Relaxed structures: CdTe

In CdTe, one Te atom in 16 was replaced by P, Sb or Bi. All runs used one cell of 32 atoms, in which the atoms and the lattice relaxed.

Sb substituting for Te in CdTe (F-43m), 1 in 16, spin-polarized, relaxed in PBE (VASP):
{"group": "I-43m", "cell": {"a": 13.226}, "sites": [["Cd", "8c", 0.1217, 0.1217, 0.8783], ["Cd", "24g", 0.1248, 0.1248, 0.3739], ["Sb", "2a", 0, 0, 0], ["Te", "6b", 0, 0, 0.5], ["Te", "24g", 0.0009, 0.2502, 0.7498]]}
